Computed properties of Ag3VTe4 (P-43m)

The starting structure is a calculated one, made by putting other elements into a structure from the Materials Project or the Crystallography Open Database and relaxing it with the learned potential PET-OMat.

How was it computed?
We optimised the atoms and lattice with plane-wave HSE06 in our DFT code, keeping the symmetry. For comparison we relaxed it with r2SCAN (our DFT code), r2SCAN+SOC (our DFT code) and the machine-learned potential PET-OMAD-S.

Computing times, on virtual CPUs of a shared AMD EPYC server
Method | k-points | One run
HSE06 (our DFT code) | 4×4×4 | 95 s on 4 CPUs
r2SCAN (our DFT code) | 4×4×4 | 53 s on 1 CPU
r2SCAN+SOC (our DFT code) | 4×4×4 | 72 s on 2 CPUs
TASK (VASP) | 4×4×4 | not given
B1WC (VASP) | 2×2×2 | not given
PET-OMAD-S | n/a | under 1 s on 1 CPU
PBEsol+DMFT (w2dynamics) | 6×6×6 | not given
One run is the wall time to compute the 8-atom cell from scratch, at fixed geometry with those k-points, plus any analysis of its bands, orbitals and charges, which differs between methods. DMFT's k-points and times are for primitive cells, which can have fewer atoms, and one run covers its bands and all the iterations of its loop.

Where are the atoms?
The crystal is cubic (P-43m). Its primitive cell in POSCAR format:
Ag3VTe4
1.0
6.4961 0 0
0 6.4961 0
0 0 6.4961
V Ag Te
1 3 4
Direct
0.5 0.5 0.5
0 0.5 0.5
0.5 0 0.5
0.5 0.5 0
0.2712 0.2712 0.2712
0.2712 0.7288 0.7288
0.7288 0.7288 0.2712
0.7288 0.2712 0.7288

What does the calculation predict?
Property | HSE06 | r2SCAN | r2SCAN+SOC | PET-OMAD-S
Band gap (eV) | 1.36 | 0.63 | 0.54 | n/a
Formation energy (eV/atom) | −0.258 | −0.205 | −0.199 | −0.075
Volume per atom (Å³) | 34.27 | 32.89 | 32.85 | 31.94
Bulk modulus (GPa) | n/a | n/a | n/a | 14
Harmonic-mean hole mass (m_e) | 0.48 | 0.47 | 0.45 | n/a
Shear modulus (GPa) | n/a | n/a | n/a | 4
Debye temperature from elasticity (K) | n/a | n/a | n/a | 91

In HSE06 the gap is indirect. mBJ in the program VASP has no result, as it failed a test of convergence. Dynamical mean-field theory (PBEsol+DMFT in w2dynamics; U = 4.9 eV and J = 0.64 eV on V d; a static U of 2 eV on Te p) describes the paramagnet at 600 K. Such results depend on U and J, and some true Mott insulators stay metals. The paramagnet is a semimetal, or has a gap too narrow to survive at this temperature. It has no large unscreened d moment.

What is known of its stability?
At 0 K, PBEsol in our DFT code finds no imaginary vibration at the zone centre, though PET-OMAD-S finds a vibration that is very soft or unstable.